Relaxed structures: Sr7Bi3O2

In Sr7Bi3O2, every Sr atom was replaced by Ca or Pb. Each began in the structure of Sr7Bi3O2, and the atoms and the lattice relaxed within its symmetry.

Sr7Bi3O2 (I4/mmm), relaxed in LDA (VASP):
{"group": "I4/mmm", "cell": {"a": 4.976, "c": 27.442}, "sites": [["Bi", "2b", 0, 0, 0.5], ["Bi", "4e", 0, 0, 0.3203], ["O", "4e", 0, 0, 0.0912], ["Sr", "2a", 0, 0, 0], ["Sr", "4e", 0, 0, 0.1989], ["Sr", "8g", 0, 0.5, 0.0945]]}

Sr7Bi3O2 (I4/mmm), relaxed in HSE03 (our DFT code):
{"group": "I4/mmm", "cell": {"a": 5.028, "c": 28.985}, "sites": [["Bi", "2b", 0, 0, 0.5], ["Bi", "4e", 0, 0, 0.3213], ["O", "4e", 0, 0, 0.0863], ["Sr", "2a", 0, 0, 0], ["Sr", "4e", 0, 0, 0.2032], ["Sr", "8g", 0, 0.5, 0.0939]]}

Sr7Bi3O2 (I4/mmm), relaxed in HSE06 (our DFT code):
{"group": "I4/mmm", "cell": {"a": 5.023, "c": 28.988}, "sites": [["Bi", "2b", 0, 0, 0.5], ["Bi", "4e", 0, 0, 0.3213], ["O", "4e", 0, 0, 0.0862], ["Sr", "2a", 0, 0, 0], ["Sr", "4e", 0, 0, 0.2033], ["Sr", "8g", 0, 0.5, 0.0939]]}

Sr7Bi3O2 (I4/mmm), relaxed in vdW-DF-C09 (SIESTA):
{"group": "I4/mmm", "cell": {"a": 5.014, "c": 27.757}, "sites": [["Bi", "2b", 0, 0, 0.5], ["Bi", "4e", 0, 0, 0.3201], ["O", "4e", 0, 0, 0.0913], ["Sr", "2a", 0, 0, 0], ["Sr", "4e", 0, 0, 0.1989], ["Sr", "8g", 0, 0.5, 0.0944]]}

Ca7Bi3O2 (I4/mmm), relaxed in HSE06 (our DFT code):
{"group": "I4/mmm", "cell": {"a": 4.729, "c": 27.34}, "sites": [["Bi", "2b", 0, 0, 0.5], ["Bi", "4e", 0, 0, 0.3208], ["Ca", "2a", 0, 0, 0], ["Ca", "4e", 0, 0, 0.2016], ["Ca", "8g", 0, 0.5, 0.0932], ["O", "4e", 0, 0, 0.0857]]}

Ca7Bi3O2 (I4/mmm), relaxed in vdW-DF-C09 (SIESTA):
{"group": "I4/mmm", "cell": {"a": 4.731, "c": 26.11}, "sites": [["Bi", "2b", 0, 0, 0.5], ["Bi", "4e", 0, 0, 0.319], ["Ca", "2a", 0, 0, 0], ["Ca", "4e", 0, 0, 0.1962], ["Ca", "8g", 0, 0.5, 0.094], ["O", "4e", 0, 0, 0.0909]]}

Pb7Bi3O2 (I4/mmm), unstable to distortion according to a learned potential, relaxed in LDA (VASP):
{"group": "I4/mmm", "cell": {"a": 4.95, "c": 26.168}, "sites": [["Bi", "2b", 0, 0, 0.5], ["Bi", "4e", 0, 0, 0.3183], ["O", "4e", 0, 0, 0.0972], ["Pb", "2a", 0, 0, 0], ["Pb", "4e", 0, 0, 0.193], ["Pb", "8g", 0, 0.5, 0.0959]]}

Pb7Bi3O2 (I4/mmm), unstable to distortion according to a learned potential, relaxed in r2SCAN (our DFT code):
{"group": "I4/mmm", "cell": {"a": 5.056, "c": 26.713}, "sites": [["Bi", "2b", 0, 0, 0.5], ["Bi", "4e", 0, 0, 0.3192], ["O", "4e", 0, 0, 0.0976], ["Pb", "2a", 0, 0, 0], ["Pb", "4e", 0, 0, 0.1927], ["Pb", "8g", 0, 0.5, 0.0965]]}

Pb7Bi3O2 (I4/mmm), unstable to distortion according to a learned potential, relaxed in HSE03 (our DFT code):
{"group": "I4/mmm", "cell": {"a": 5.043, "c": 26.705}, "sites": [["Bi", "2b", 0, 0, 0.5], ["Bi", "4e", 0, 0, 0.319], ["O", "4e", 0, 0, 0.0974], ["Pb", "2a", 0, 0, 0], ["Pb", "4e", 0, 0, 0.1927], ["Pb", "8g", 0, 0.5, 0.0963]]}

Pb7Bi3O2 (I4/mmm), unstable to distortion according to a learned potential, relaxed in HSE06 (our DFT code):
{"group": "I4/mmm", "cell": {"a": 5.037, "c": 26.678}, "sites": [["Bi", "2b", 0, 0, 0.5], ["Bi", "4e", 0, 0, 0.3191], ["O", "4e", 0, 0, 0.0975], ["Pb", "2a", 0, 0, 0], ["Pb", "4e", 0, 0, 0.1927], ["Pb", "8g", 0, 0.5, 0.0963]]}

Pb7Bi3O2 (I4/mmm), unstable to distortion according to a learned potential, relaxed in vdW-DF-C09 (SIESTA):
{"group": "I4/mmm", "cell": {"a": 5.03, "c": 26.683}, "sites": [["Bi", "2b", 0, 0, 0.5], ["Bi", "4e", 0, 0, 0.3179], ["O", "4e", 0, 0, 0.0969], ["Pb", "2a", 0, 0, 0], ["Pb", "4e", 0, 0, 0.1948], ["Pb", "8g", 0, 0.5, 0.0963]]}

Ca7Bi3O2 (I4/mmm), held on the lattice of Sr7Bi3O2, relaxed in PBEsol (our DFT code):
{"group": "I4/mmm", "cell": {"a": 4.991, "c": 28.345}, "sites": [["Bi", "2b", 0, 0, 0.5], ["Bi", "4e", 0, 0, 0.3241], ["Ca", "2a", 0, 0, 0], ["Ca", "4e", 0, 0, 0.2018], ["Ca", "8g", 0, 0.5, 0.0916], ["O", "4e", 0, 0, 0.0822]]}

Ca7Bi3O2 (I4/mmm), held on the lattice of Sr7Bi3O2, relaxed in r2SCAN (our DFT code):
{"group": "I4/mmm", "cell": {"a": 5.033, "c": 28.771}, "sites": [["Bi", "2b", 0, 0, 0.5], ["Bi", "4e", 0, 0, 0.3244], ["Ca", "2a", 0, 0, 0], ["Ca", "4e", 0, 0, 0.2025], ["Ca", "8g", 0, 0.5, 0.0911], ["O", "4e", 0, 0, 0.0814]]}

Ca7Bi3O2 (I4/mmm), held on the lattice of Sr7Bi3O2, relaxed in HSE06 (our DFT code):
{"group": "I4/mmm", "cell": {"a": 5.022, "c": 28.985}, "sites": [["Bi", "2b", 0, 0, 0.5], ["Bi", "4e", 0, 0, 0.3251], ["Ca", "2a", 0, 0, 0], ["Ca", "4e", 0, 0, 0.2029], ["Ca", "8g", 0, 0.5, 0.0908], ["O", "4e", 0, 0, 0.0804]]}

Ca7Bi3O2 (I4/mmm), held on the lattice of Sr7Bi3O2, relaxed in vdW-DF-C09 (SIESTA):
{"group": "I4/mmm", "cell": {"a": 5.013, "c": 27.764}, "sites": [["Bi", "2b", 0, 0, 0.5], ["Bi", "4e", 0, 0, 0.323], ["Ca", "2a", 0, 0, 0], ["Ca", "4e", 0, 0, 0.1981], ["Ca", "8g", 0, 0.5, 0.0923], ["O", "4e", 0, 0, 0.0854]]}
